Relaxed structures: ZrO2

The amount of Lu in ZrO2 was varied, by putting it in place of one Zr atom in cells of 48, 24 and 12 atoms. In each cell the atoms and the lattice relaxed.

ZrO2 (P21/c), relaxed in r2SCAN+D3(BJ)-ATM:
{"group": "P2_1/c", "cell": {"a": 5.139, "b": 5.226, "c": 5.308, "beta": 99.3}, "sites": [["O", "4e", 0.0512, 0.7422, 0.5209], ["O", "4e", 0.4288, 0.1624, 0.6594], ["Zr", "4e", 0.2236, 0.0418, 0.2903]]}

Lu substituting for Zr in ZrO2 (P21/c), 6.25% Lu, spin-polarized, relaxed in r2SCAN:
48
Lattice="4.3103 -5.2198 5.2488 -4.3196 -5.2275 -5.2489 6.0724 5.2289 -5.2845" pbc="T T T"
Lu 2.646 0.188 -9.005
O 1.501 -1.385 -7.772
O 3.466 0.925 -7.041
Zr 2.206 -2.83 -6.376
O 3.928 -1.699 -6.078
O 0.64 -3.955 -5.387
O 5.796 -3.915 -5.441
O 5.843 1.266 -5.393
O 1.119 -1.27 -5.153
O -2.17 -3.454 -4.474
O 2.985 -3.501 -4.467
O 2.989 1.726 -4.454
Zr -0.466 -2.391 -4.171
Zr 4.732 -2.411 -4.175
Zr 4.724 2.831 -4.186
Zr 6.966 0.224 -3.762
Zr 1.774 -5.006 -3.737
Zr 1.782 0.208 -3.741
O 3.508 -6.101 -3.468
O -1.617 -6.158 -3.397
O 3.513 -0.9 -3.448
O 5.388 1.325 -2.774
O 0.203 -3.876 -2.747
O 5.337 -3.845 -2.723
O 0.716 -6.564 -2.51
O 0.68 -1.331 -2.528
O 5.872 -1.328 -2.542
O 7.745 0.912 -1.862
O 2.546 -4.33 -1.833
O 2.565 0.892 -1.833
Zr 4.29 -5.425 -1.552
Zr -0.901 -5.45 -1.526
Zr 4.292 -0.222 -1.547
Zr 1.345 -8.051 -1.099
Zr 1.33 -2.82 -1.106
Zr 6.52 -2.83 -1.129
O 3.078 -6.923 -0.83
O 3.069 -1.713 -0.813
O 8.223 -1.681 -0.833
O 4.961 -3.961 -0.12
O 0.226 -6.497 0.115
O 0.19 -1.323 0.058
O 5.42 -1.267 0.095
O 2.12 -3.508 0.798
Zr 3.862 -2.398 1.097
O 2.634 -6.106 1.817
O 4.526 -3.884 2.497
Zr 3.41 -5.432 3.727

Lu substituting for Zr in ZrO2 (P21/c), 6.25% Lu, spin-polarized, relaxed in PBEsol (doubtful):
48
Lattice="4.2804 -5.205 5.2064 -4.2886 -5.2108 -5.2056 6.0526 5.2131 -5.2612" pbc="T T T"
Lu 2.649 0.198 -8.949
O 1.513 -1.382 -7.73
O 3.455 0.906 -6.982
Zr 2.201 -2.827 -6.336
O 3.927 -1.712 -6.06
O 5.771 -3.904 -5.41
O 5.818 1.263 -5.361
O 0.641 -3.945 -5.343
O 1.128 -1.265 -5.128
O 2.974 -3.478 -4.427
O -2.162 -3.423 -4.427
O 2.975 1.736 -4.413
Zr 4.726 -2.397 -4.16
Zr 4.714 2.829 -4.168
Zr -0.455 -2.378 -4.144
Zr 1.765 -4.986 -3.713
Zr 1.775 0.214 -3.718
Zr 6.936 0.229 -3.749
O 3.503 -6.068 -3.464
O -1.592 -6.12 -3.39
O 3.508 -0.886 -3.446
O 5.362 1.323 -2.758
O 0.201 -3.863 -2.72
O 5.311 -3.833 -2.709
O 0.723 -6.547 -2.501
O 0.685 -1.33 -2.519
O 5.855 -1.329 -2.545
O 2.533 -4.33 -1.81
O 2.551 0.872 -1.812
O 7.704 0.894 -1.849
Zr -0.892 -5.439 -1.515
Zr 4.281 -5.415 -1.55
Zr 4.281 -0.228 -1.547
Zr 1.336 -8.035 -1.092
Zr 1.319 -2.817 -1.099
Zr 6.49 -2.831 -1.133
O 8.192 -1.688 -0.854
O 3.071 -6.916 -0.847
O 3.062 -1.724 -0.829
O 4.933 -3.951 -0.122
O 0.23 -6.473 0.105
O 0.197 -1.317 0.053
O 5.401 -1.262 0.077
O 2.103 -3.482 0.803
Zr 3.849 -2.384 1.082
O 2.626 -6.07 1.785
O 4.495 -3.871 2.48
Zr 3.392 -5.423 3.695

Lu substituting for Zr in ZrO2 (P21/c), 6.25% Lu, spin-polarized, relaxed in r2SCAN+D3(BJ)-ATM:
48
Lattice="4.3031 -5.2156 5.2375 -4.312 -5.2227 -5.2372 6.0555 5.2244 -5.2679" pbc="T T T"
Lu 2.633 0.188 -8.98
O 1.498 -1.385 -7.755
O 3.447 0.914 -7.012
Zr 2.196 -2.827 -6.359
O 3.923 -1.706 -6.072
O 0.632 -3.953 -5.368
O 5.776 -3.912 -5.419
O 5.822 1.265 -5.373
O 1.118 -1.267 -5.143
O -2.176 -3.441 -4.451
O 2.968 -3.486 -4.444
O 2.972 1.736 -4.432
Zr -0.464 -2.389 -4.16
Zr 4.719 -2.409 -4.162
Zr 4.713 2.828 -4.173
Zr 1.769 -5.002 -3.726
Zr 1.775 0.207 -3.73
Zr 6.947 0.223 -3.749
O 3.506 -6.085 -3.468
O -1.607 -6.138 -3.4
O 3.51 -0.887 -3.447
O 5.37 1.325 -2.76
O 0.198 -3.872 -2.736
O 5.32 -3.841 -2.71
O 0.717 -6.561 -2.506
O 0.681 -1.332 -2.525
O 5.861 -1.329 -2.537
O 2.532 -4.339 -1.816
O 2.55 0.88 -1.815
O 7.72 0.9 -1.844
Zr -0.897 -5.444 -1.523
Zr 4.28 -5.42 -1.546
Zr 4.282 -0.221 -1.541
Zr 1.34 -8.043 -1.095
Zr 1.327 -2.817 -1.102
Zr 6.502 -2.826 -1.123
O 3.079 -6.93 -0.836
O 3.069 -1.724 -0.82
O 8.21 -1.691 -0.837
O 4.945 -3.959 -0.114
O 0.229 -6.49 0.111
O 0.194 -1.32 0.056
O 5.412 -1.265 0.094
O 2.108 -3.494 0.808
Zr 3.855 -2.396 1.096
O 2.636 -6.091 1.804
O 4.513 -3.88 2.497
Zr 3.405 -5.426 3.719

Lu substituting for Zr in ZrO2 (P21/c), 12.5% Lu, relaxed in r2SCAN:
24
Lattice="4.3345 0.0083 5.2463 -5.2137 5.2165 0.0254 -5.2315 -5.2339 0.0231" pbc="T T T"
O -4.993 -1.282 0.137
O -5.032 3.891 0.08
O -3.06 -3.482 0.783
O -3.08 1.707 0.824
Zr -6.544 -2.427 1.139
Zr -6.574 2.812 1.118
Zr -4.324 0.202 1.546
Lu 0.899 0.179 1.536
O -2.581 -0.894 1.836
O -7.739 -0.97 1.904
O -5.892 1.31 2.529
O -0.725 1.372 2.573
O -0.27 -1.378 2.767
O -5.369 -1.339 2.761
O -3.526 0.912 3.444
O 1.73 0.941 3.477
Zr -1.79 -0.213 3.745
Zr -6.996 -0.227 3.763
Zr 0.441 -2.832 4.164
Zr 0.459 2.403 4.163
O -3.046 -1.678 4.495
O -3.063 3.556 4.469
O -1.142 -3.926 5.117
O -1.113 1.255 5.169

Lu substituting for Zr in ZrO2 (P21/c), 12.5% Lu, relaxed in PBEsol:
24
Lattice="4.3037 0.008 5.2052 -5.1914 5.1998 0.037 -5.2074 -5.2154 0.034" pbc="T T T"
O -4.965 -1.273 0.138
O -5.004 3.88 0.085
O -3.053 -3.459 0.795
O -3.07 1.71 0.837
Zr -6.51 -2.41 1.143
Zr -6.544 2.81 1.123
Zr -4.311 0.21 1.547
Lu 0.886 0.185 1.527
O -2.573 -0.884 1.823
O -7.705 -0.954 1.897
O -5.876 1.306 2.534
O -0.732 1.366 2.567
O -0.271 -1.376 2.743
O -5.346 -1.338 2.749
O -3.52 0.901 3.439
O 1.713 0.928 3.466
Zr -1.785 -0.219 3.724
Zr -6.967 -0.231 3.753
Zr 0.426 -2.829 4.138
Zr 0.443 2.387 4.14
O -3.058 3.537 4.439
O -3.04 -1.68 4.466
O -1.155 -3.911 5.093
O -1.125 1.252 5.147

Lu substituting for Zr in ZrO2 (P21/c), 12.5% Lu, relaxed in r2SCAN+D3(BJ)-ATM:
24
Lattice="4.327 0.0086 5.2358 -5.2035 5.2105 0.0246 -5.2207 -5.2273 0.0213" pbc="T T T"
O -4.98 -1.278 0.132
O -5.018 3.888 0.077
O -3.059 -3.471 0.788
O -3.078 1.712 0.828
Zr -6.53 -2.423 1.134
Zr -6.559 2.808 1.114
Zr -4.314 0.202 1.541
Lu 0.896 0.179 1.533
O -2.571 -0.887 1.825
O -7.72 -0.961 1.891
O -5.883 1.308 2.525
O -0.725 1.37 2.57
O -0.265 -1.377 2.758
O -5.355 -1.339 2.751
O -3.522 0.905 3.441
O 1.723 0.934 3.477
Zr -1.783 -0.212 3.735
Zr -6.98 -0.225 3.753
Zr 0.441 -2.828 4.155
Zr 0.459 2.4 4.155
O -3.035 -1.681 4.479
O -3.052 3.545 4.453
O -1.142 -3.921 5.108
O -1.112 1.254 5.16

Lu substituting for Zr in ZrO2 (P21/c), 12.5% Lu, relaxed in HSE06:
24
Lattice="4.3361 0.0081 5.2245 -5.2175 5.1956 0.0266 -5.2385 -5.216 0.0273" pbc="T T T"
O -5.009 -1.277 0.137
O -5.049 3.863 0.068
O -3.064 -3.458 0.784
O -3.079 1.698 0.818
Zr -6.545 -2.422 1.134
Zr -6.59 2.793 1.111
Zr -4.335 0.198 1.547
Lu 0.903 0.167 1.528
O -2.589 -0.883 1.828
O -7.732 -0.984 1.912
O -5.894 1.297 2.523
O -0.719 1.372 2.57
O -5.369 -1.337 2.75
O -0.296 -1.382 2.759
O -3.529 0.917 3.424
O 1.738 0.934 3.482
Zr -7.002 -0.233 3.749
Zr -1.796 -0.209 3.727
Zr 0.46 2.397 4.148
Zr 0.434 -2.819 4.155
O -3.054 -1.668 4.481
O -3.077 3.55 4.458
O -1.138 -3.912 5.096
O -1.107 1.247 5.153

Lu substituting for Zr in ZrO2 (P21/c), 25% Lu, spin-polarized, relaxed in r2SCAN:
12
Lattice="5.2856 0.0135 -0.0236 0.0137 5.2369 -0.0101 -0.8982 -0.0124 5.2667" pbc="T T T"
O 0.187 3.908 0.051
O 2.231 1.716 0.732
Zr 3.964 2.818 1.07
Lu 0.907 0.163 1.53
O 2.718 4.249 1.863
O 4.572 1.36 2.524
O -0.211 3.867 2.744
O 1.776 0.991 3.453
Zr 3.507 5.029 3.708
Zr 0.436 2.411 4.147
O 2.157 3.626 4.475
O 4.161 1.29 5.103

Lu substituting for Zr in ZrO2 (P21/c), 25% Lu, spin-polarized, relaxed in PBEsol:
12
Lattice="5.2268 0.0127 -0.0376 0.0128 5.2303 -0.0046 -0.9022 -0.0068 5.2534" pbc="T T T"
O 0.202 3.911 0.046
O 2.155 1.795 0.786
Zr 3.916 2.821 1.056
Lu 0.891 0.183 1.524
O 2.734 4.326 1.796
O 4.497 1.362 2.514
O -0.197 3.851 2.734
O 1.707 0.917 3.488
Zr 3.466 5.014 3.691
Zr 0.422 2.39 4.145
O 2.155 3.559 4.403
O 4.077 1.288 5.083

Lu substituting for Zr in ZrO2 (P21/c), 25% Lu, spin-polarized, relaxed in r2SCAN+D3(BJ)-ATM:
12
Lattice="5.2756 0.0128 -0.0232 0.013 5.2287 -0.0099 -0.8961 -0.0121 5.2561" pbc="T T T"
O 0.189 3.903 0.05
O 2.227 1.712 0.732
Zr 3.957 2.813 1.068
Lu 0.905 0.163 1.526
O 2.711 4.242 1.859
O 4.562 1.356 2.52
O -0.21 3.86 2.736
O 1.773 0.99 3.446
Zr 3.501 5.021 3.701
Zr 0.436 2.408 4.139
O 2.153 3.62 4.467
O 4.152 1.288 5.095

Lu substituting for Zr in ZrO2 (P21/c), 25% Lu, spin-polarized, relaxed in HSE06:
12
Lattice="5.2894 0.0461 -0.023 0.0457 5.2372 -0.0693 -0.8981 -0.0774 5.2775" pbc="T T T"
O 0.222 3.897 0.012
O 2.28 1.685 0.669
Zr 4.037 2.889 1.025
Lu 0.891 0.128 1.552
O 2.735 4.201 1.853
O 4.591 1.415 2.484
O -0.188 3.865 2.705
O 1.759 0.958 3.497
Zr 3.464 4.973 3.679
Zr 0.431 2.388 4.07
O 2.197 3.575 4.481
O 4.204 1.26 5.082
